Relaxed structures: SrCaMgPAs

Superlattices of SrCaMgPAs and EuCaMgPAs were built with (001) interfaces. Each has n planes of Sr and then n of Eu, and n was varied. Indices refer to the conventional cell of the ordered crystal (Cmc21). Each stands free: its atoms and lattice relaxed, so the two kinds of layer share one in-plane lattice. The two pure crystals are given unstrained, in the same structure.

SrCaMgPAs (Cmc21), relaxed in PBEsol (VASP):
{"group": "Cmc2_1", "cell": {"a": 4.29, "b": 16.526, "c": 7.143}, "sites": [["As", "4a", 0, 0.4397, 0.4539], ["Ca", "4a", 0, 0.0329, 0.6618], ["Mg", "4a", 0, 0.4038, 0.8258], ["P", "4a", 0, 0.1688, 0.418], ["Sr", "4a", 0, 0.2042, 0.9957]]}
